Relaxed structures: AgCu2GaS4

In AgCu2GaS4, one S atom in 16 was replaced by P, Cl or As. All runs used one cell of 32 atoms, in which the atoms and the lattice relaxed.

AgCu2GaS4 (I-42m), relaxed in PBEsol:
{"group": "I-42m", "cell": {"a": 5.374, "c": 10.392}, "sites": [["Ag", "2a", 0, 0, 0], ["Cu", "4d", 0, 0.5, 0.25], ["Ga", "2b", 0, 0, 0.5], ["S", "8i", 0.2376, 0.2376, 0.6349]]}

AgCu2GaS4 (I-42m), relaxed in HSE06:
{"group": "I-42m", "cell": {"a": 5.515, "c": 10.24}, "sites": [["Ag", "2a", 0, 0, 0], ["Cu", "4d", 0, 0.5, 0.25], ["Ga", "2b", 0, 0, 0.5], ["S", "8i", 0.2343, 0.2343, 0.6337]]}

P substituting for S in AgCu2GaS4 (I-42m), 1 in 16, relaxed in r2SCAN:
32
Lattice="5.4453 -5.4453 -0.0352 -5.4281 -5.4281 0 0.0251 5.4031 -10.3947" pbc="T T T"
Ga -2.668 2.668 -10.369
S 1.477 -4.042 -9.004
S -1.404 -1.479 -9.022
S 4.042 -1.477 -9.004
S 1.479 1.404 -9.022
Cu 0.036 -2.75 -7.815
Cu -2.671 -0.054 -7.804
Cu 2.75 -0.036 -7.815
Cu 0.054 2.671 -7.804
P -4.087 -1.341 -6.651
S -1.238 -4.19 -6.62
S 1.295 -1.295 -6.606
S -1.274 1.274 -6.581
Ga 0.049 -5.477 -5.231
Ag -2.714 -2.715 -5.227
Ag 2.724 -2.724 -5.183
Ga 0.014 -0.014 -5.219
S -1.259 -6.696 -3.806
S 1.268 -4.17 -3.806
S -4.16 -4.135 -3.828
S -1.293 -1.268 -3.828
Cu 0.005 -8.15 -2.618
Cu -2.716 -5.42 -2.618
Cu 2.721 -5.433 -2.618
Cu -0.008 -2.712 -2.618
S 1.472 -6.9 -1.404
S -1.436 -3.992 -1.397
S 3.994 -3.994 -1.42
S 1.438 -1.438 -1.427
Ag 0.024 -5.452 -0.036
Ga 2.718 -2.718 -0.034
Ag 0 0 -0.014

P substituting for S in AgCu2GaS4 (I-42m), 1 in 16, relaxed in PBEsol:
32
Lattice="5.3769 -5.3769 -0.0336 -5.3619 -5.3619 0 0.0242 5.3377 -10.3903" pbc="T T T"
Ga -2.641 2.641 -10.367
S 1.442 -4.007 -8.996
S -1.369 -1.447 -9.011
S 4.007 -1.442 -8.996
S 1.447 1.369 -9.011
Cu 0.037 -2.717 -7.81
Cu -2.626 -0.043 -7.807
Cu 2.717 -0.037 -7.81
Cu 0.043 2.626 -7.807
P -4.015 -1.347 -6.656
S -1.238 -4.124 -6.62
S 1.293 -1.293 -6.607
S -1.276 1.276 -6.577
Ga 0.056 -5.418 -5.233
Ag -2.666 -2.695 -5.218
Ag 2.689 -2.689 -5.178
Ga 0.014 -0.014 -5.213
S -1.262 -6.626 -3.8
S -4.099 -4.067 -3.816
S 1.264 -4.1 -3.8
S -1.295 -1.263 -3.816
Cu 0.001 -8.047 -2.616
Cu 2.685 -5.363 -2.616
Cu -2.686 -5.35 -2.617
Cu -0.012 -2.676 -2.617
S 1.432 -6.794 -1.409
S -1.407 -3.955 -1.404
S 3.959 -3.959 -1.423
S 1.401 -1.401 -1.431
Ag 0.016 -5.378 -0.032
Ga 2.682 -2.682 -0.033
Ag -0.002 0.002 -0.01

P substituting for S in AgCu2GaS4 (I-42m), 1 in 16, relaxed in HSE06:
32
Lattice="5.5112 -5.5112 -0.045 -5.4932 -5.4932 0 0.0348 5.4584 -10.2687" pbc="T T T"
Ga -2.685 2.685 -10.234
S 1.493 -4.105 -8.906
S -1.421 -1.515 -8.907
S 4.105 -1.493 -8.906
S 1.515 1.421 -8.907
Cu 0.048 -2.786 -7.713
Cu -2.68 -0.054 -7.738
Cu 2.786 -0.048 -7.713
Cu 0.054 2.68 -7.738
S -1.243 -4.25 -6.553
P -4.121 -1.373 -6.602
S 1.318 -1.318 -6.514
S -1.284 1.284 -6.484
Ga 0.044 -5.537 -5.182
Ag -2.742 -2.752 -5.152
Ga 0.017 -0.017 -5.157
Ag 2.756 -2.756 -5.118
S -1.259 -6.78 -3.784
S -4.21 -4.179 -3.806
S 1.287 -4.235 -3.784
S -1.314 -1.283 -3.806
Cu 0.006 -8.246 -2.578
Cu -2.74 -5.487 -2.598
Cu 2.753 -5.499 -2.578
Cu -0.006 -2.753 -2.598
S 1.486 -6.98 -1.362
S -1.456 -4.037 -1.367
S 4.036 -4.036 -1.4
S 1.467 -1.467 -1.417
Ag 0.017 -5.511 -0.025
Ga 2.752 -2.752 -0.039
Ag 0.011 -0.011 -0.04

Cl substituting for S in AgCu2GaS4 (I-42m), 1 in 16, relaxed in r2SCAN:
32
Lattice="5.4651 -5.4651 -0.002 -5.4817 -5.4817 0 0.0102 5.4715 -10.4127" pbc="T T T"
Ga -2.734 -2.748 -10.406
Ag -0.022 0.022 -10.404
S 1.444 -3.996 -9.057
S 3.996 -1.444 -9.057
S -1.439 -1.483 -9.013
S 1.483 1.439 -9.013
Cu -2.547 0.169 -8.021
Cu -0.169 2.547 -8.021
Cu 0.029 -2.722 -7.799
Cu 2.722 -0.029 -7.799
S -1.257 -4.224 -6.653
S 1.278 -1.278 -6.596
S -1.271 1.271 -6.565
Cl -4.233 -1.249 -6.496
Ag 2.728 -2.728 -5.223
Ga 0.008 -0.008 -5.171
Ga -0.079 -5.403 -5.121
Ag -2.559 -2.923 -5.064
S -1.318 -6.763 -3.8
S -4.218 -4.197 -3.776
S 1.282 -4.163 -3.8
S -1.284 -1.263 -3.776
Cu -0.027 -8.202 -2.589
Cu -2.754 -5.477 -2.585
Cu 2.721 -5.455 -2.589
Cu -0.005 -2.728 -2.585
S 1.417 -6.898 -1.426
S -1.47 -4.012 -1.408
S 4.013 -4.013 -1.391
S 1.459 -1.459 -1.378
Ga 2.697 -8.179 -0.049
Ag 0.009 -0.009 -0.005

Cl substituting for S in AgCu2GaS4 (I-42m), 1 in 16, relaxed in PBEsol:
32
Lattice="5.3935 -5.3935 -0.0049 -5.4025 -5.4025 0 0.0091 5.3933 -10.4159" pbc="T T T"
Ga -2.69 -2.712 -10.413
Ag -0.011 0.011 -10.411
S 1.409 -3.961 -9.054
S 3.961 -1.409 -9.054
S -1.406 -1.441 -9.015
S 1.441 1.406 -9.015
Cu -2.557 0.132 -7.975
Cu -0.132 2.557 -7.975
Cu 0.03 -2.683 -7.814
Cu 2.683 -0.03 -7.814
S -1.252 -4.15 -6.672
S 1.275 -1.275 -6.607
S -1.272 1.272 -6.579
Cl -4.155 -1.247 -6.53
Ag 2.693 -2.693 -5.232
Ga 0.004 -0.004 -5.178
Ga -0.08 -5.323 -5.126
Ag -2.514 -2.888 -5.073
S -1.309 -6.691 -3.799
S -4.14 -4.12 -3.774
S 1.289 -4.094 -3.799
S -1.283 -1.262 -3.774
Cu -0.018 -8.09 -2.592
Cu -2.71 -5.401 -2.594
Cu 2.688 -5.385 -2.592
Cu -0.002 -2.693 -2.594
S 1.391 -6.794 -1.426
S -1.425 -3.978 -1.411
S 3.979 -3.979 -1.399
S 1.427 -1.427 -1.392
Ga 2.675 -8.077 -0.043
Ag 0.014 -0.014 -0.009

Cl substituting for S in AgCu2GaS4 (I-42m), 1 in 16, relaxed in HSE06:
32
Lattice="5.536 -5.536 0.0127 -5.5486 -5.5486 0 -0.0057 5.5544 -10.3098" pbc="T T T"
Ga -2.78 -2.769 -10.283
Ag -0.038 0.038 -10.298
S 1.461 -4.026 -8.979
S 4.026 -1.461 -8.979
S -1.462 -1.488 -8.925
S 1.488 1.462 -8.925
Cu -2.578 0.207 -7.968
Cu -0.207 2.578 -7.968
Cu 0.023 -2.746 -7.707
Cu 2.746 -0.023 -7.707
S -1.285 -4.263 -6.568
S 1.287 -1.287 -6.514
S -1.288 1.288 -6.479
Cl -4.309 -1.239 -6.411
Ag 2.755 -2.755 -5.163
Ga -0.086 -5.463 -5.065
Ga 0.002 -0.002 -5.103
Ag -2.592 -2.957 -4.98
S -1.339 -6.839 -3.763
S 1.29 -4.21 -3.763
S -4.274 -4.252 -3.728
S -1.296 -1.274 -3.728
Cu -0.028 -8.296 -2.55
Cu -2.793 -5.552 -2.547
Cu 2.747 -5.52 -2.55
Cu 0.003 -2.756 -2.547
S 1.438 -6.987 -1.411
S -1.482 -4.066 -1.393
S 4.06 -4.06 -1.358
S 1.48 -1.48 -1.324
Ga 2.734 -8.283 -0.06
Ag 0.004 -0.004 -0.007

As substituting for S in AgCu2GaS4 (I-42m), 1 in 16, relaxed in r2SCAN:
32
Lattice="5.4557 -5.4557 -0.0406 -5.4445 -5.4445 0 0.0333 5.4112 -10.4196" pbc="T T T"
Ga -2.683 2.683 -10.412
S -1.391 -1.501 -9.056
S 1.501 1.391 -9.056
S 1.481 -4.043 -9.047
S 4.043 -1.481 -9.047
Cu -2.599 -0.002 -7.905
Cu 0.002 2.599 -7.905
Cu 0.048 -2.761 -7.832
Cu 2.761 -0.048 -7.832
S -1.224 -4.22 -6.651
As -4.048 -1.396 -6.674
S 1.295 -1.295 -6.623
S -1.28 1.28 -6.582
Ga 0.032 -5.477 -5.204
Ag 2.722 -2.722 -5.194
Ga 0.017 -0.017 -5.232
Ag -2.624 -2.82 -5.146
S -1.283 -6.708 -3.806
S -4.195 -4.15 -3.826
S 1.264 -4.161 -3.806
S -1.295 -1.249 -3.826
Cu -0.014 -8.162 -2.621
Cu -2.741 -5.427 -2.615
Cu 2.717 -5.431 -2.621
Cu -0.017 -2.704 -2.615
S 1.456 -6.901 -1.42
S -1.454 -3.99 -1.404
S 4 -4 -1.423
S 1.439 -1.439 -1.424
Ag 0.01 -5.454 -0.043
Ga 2.725 -2.725 -0.041
Ag 0 0 -0.012

As substituting for S in AgCu2GaS4 (I-42m), 1 in 16, relaxed in PBEsol:
32
Lattice="5.3893 -5.3893 -0.0392 -5.3769 -5.3769 0 0.0309 5.346 -10.4142" pbc="T T T"
Ga 2.732 -2.732 -10.448
S 1.446 -4.009 -9.039
S -1.355 -1.472 -9.044
S 4.009 -1.446 -9.039
S 1.472 1.355 -9.044
Cu -2.553 0.013 -7.907
Cu -0.013 2.553 -7.907
Cu 0.051 -2.729 -7.827
Cu 2.729 -0.051 -7.827
S -1.219 -4.158 -6.653
As -3.972 -1.405 -6.681
S 1.293 -1.293 -6.623
S -1.284 1.284 -6.572
Ga 0.044 -5.421 -5.206
Ag 2.685 -2.685 -5.188
Ga 0.017 -0.017 -5.224
Ag -2.571 -2.806 -5.142
S -1.284 -6.638 -3.798
S -4.135 -4.078 -3.812
S 1.261 -4.093 -3.798
S -1.299 -1.242 -3.812
Cu -0.015 -8.058 -2.618
Cu -2.708 -5.354 -2.617
Cu 2.681 -5.362 -2.618
Cu -0.022 -2.669 -2.617
S 1.416 -6.793 -1.421
S -1.425 -3.952 -1.41
S 3.966 -3.966 -1.426
S 1.404 -1.404 -1.431
Ag 0.001 -5.378 -0.037
Ga 2.689 -2.689 -0.041
Ag -0.001 0.001 -0.012

As substituting for S in AgCu2GaS4 (I-42m), 1 in 16, relaxed in HSE06:
32
Lattice="5.5222 -5.5222 -0.0309 -5.5109 -5.5109 0 0.0249 5.486 -10.3068" pbc="T T T"
Ag 0.014 -0.014 -10.3
Ga -2.728 2.728 -10.306
S 1.479 -4.085 -8.953
S 4.085 -1.479 -8.953
S -1.431 -1.53 -8.929
S 1.53 1.431 -8.929
Cu -2.613 0.034 -7.867
Cu -0.034 2.613 -7.867
Cu 0.047 -2.79 -7.722
Cu 2.79 -0.047 -7.722
As -4.07 -1.441 -6.651
S -1.23 -4.281 -6.569
S 1.307 -1.307 -6.53
S -1.303 1.303 -6.484
Ga 0.009 -0.009 -5.173
Ga 0.024 -5.535 -5.144
Ag -2.655 -2.856 -5.068
Ag 2.735 -2.735 -5.118
S -1.282 -6.795 -3.777
S -4.251 -4.192 -3.806
S 1.284 -4.229 -3.777
S -1.319 -1.26 -3.806
Cu -0.016 -8.255 -2.562
Cu -2.769 -5.494 -2.594
Cu 2.744 -5.495 -2.562
Cu -0.017 -2.742 -2.594
S 1.452 -6.963 -1.356
S -1.479 -4.032 -1.377
S 4.039 -4.039 -1.387
S 1.468 -1.468 -1.411
Ga 2.753 -2.753 -0.036
Ag 0.007 -0.007 -0.043
